Crystal record: Sr5Fe2IrO10 (I4/mmm)

The starting structure is that of Sr5Ni2BiO10 (I4/mmm), with Ni replaced by Fe, and Bi replaced by Ir.

Method
VASP relaxed the atoms and the lattice in PBE+U, with PBE PAW potentials (O, Fe_pv, Sr_sv, Ir), a 520 eV cutoff, Gaussian smearing of 0.05 eV, U = 5.3 eV on Fe d and 4×4×4 k-points along the computed cell's own vectors. r2SCAN was run once at that geometry, with no U, from the same starting spins. The spins are collinear and spin–orbit coupling is left out, so no moment has an orbital part. An atom's moment is the part within a sphere round it, so the atoms' moments needn't add up to the cell's. In a test, such moments on V to Ni lay typically 0.2 to 0.4 μB from measured ordered moments. In a test, a search of spin orders like the one below ended with antiparallel spins for three in four known antiferromagnets, and with parallel ones for seven in eight ferromagnets.

Computing times, on virtual CPUs of a shared server
Method | k-points | Work | Runs | Total CPU time
PBE+U (VASP) | 4×4×4 | 1 cell of 18 atoms, relaxed | 10 | 2.1 h
r2SCAN (VASP) | 4×4×4 | 1 cell of 18 atoms, fixed geometry | 1 | 46 min
A total includes any relaxation, mostly from another method's geometry, and further runs for band edges, spin states, other properties or references, whose cells and meshes can differ.

A machine-learned potential finds that the relaxed structure, once disturbed, distorts and gains about 69 meV per atom or more. In a metal, r2SCAN tends to overstate moments. The PBE+U formation energy is against the pure elements, each relaxed by the same method but with no U on Fe. It includes the fitted corrections of Wang et al. (2021) that the Materials Project uses: −0.687 eV for each O and −2.256 eV for each Fe. In a test on known compounds, such values lay typically 0.05 eV per atom from measured enthalpies, and over 0.18 in one case of ten. It doesn't show whether the crystal is stable against other compounds.

Structure
The crystal is tetragonal (I4/mmm). Its 18-atom cell in POSCAR format:
Sr5Fe2IrO10
1.0
0 -5.3834 0
-5.3834 0 0
2.6917 -2.6917 -9.1019
O Fe Sr Ir
10 2 5 1
Direct
0.5 0 0.5
0 0.5 0.5
0.5 0.5 0.5
0 0 0.5
0.8699 0.1301 0.2602
0.1301 0.8699 0.7398
0.3956 0.6044 0.2089
0.6044 0.3956 0.7911
0 0.5 0
0.5 0 0
0.2364 0.7636 0.5272
0.7636 0.2364 0.4728
0 0 0
0.3548 0.1452 0.2903
0.8548 0.6452 0.2903
0.6452 0.8548 0.7097
0.1452 0.3548 0.7097
0.5 0.5 0

Spin moments in μB, in the same order of atoms:
PBE+U: 0.00 0.00 0.00 0.00 −0.14 0.14 0.31 0.30 0.02 0.02 4.09 −4.09 0.00 0.01 0.01 0.00 0.00 1.39
r2SCAN: 0.01 0.01 0.01 0.01 −0.20 0.19 0.30 0.30 0.05 0.05 3.79 −3.69 0.00 0.00 0.00 0.00 0.00 1.56

Results
Net spin moment of the 18-atom cell: PBE+U gives 2.26 μB, r2SCAN gives 2.52 μB
Formation energy: PBE+U gives −2.336 eV/atom
Volume: PBE+U gives 14.65 Å³ per atom

In PBE+U the state given has antiparallel spins that don't cancel, and no gap or one of under 0.1 eV. Its spins started with sizes of 5 μB on Fe and 1 μB on Ir. The crystal was first relaxed from a start with parallel spins, and two other patterns of signs were then tried at that geometry. The lower lay 20 meV per atom of Fe or Ir below the first state, so it was relaxed in its turn and is the one given. The first had parallel spins, with a net moment of 12.00 μB for this cell. An order that wasn't tried may lie lower. The relaxation kept the symmetry of the atoms and their starting spins. Any distortions of under 0.02 Å were then averaged out.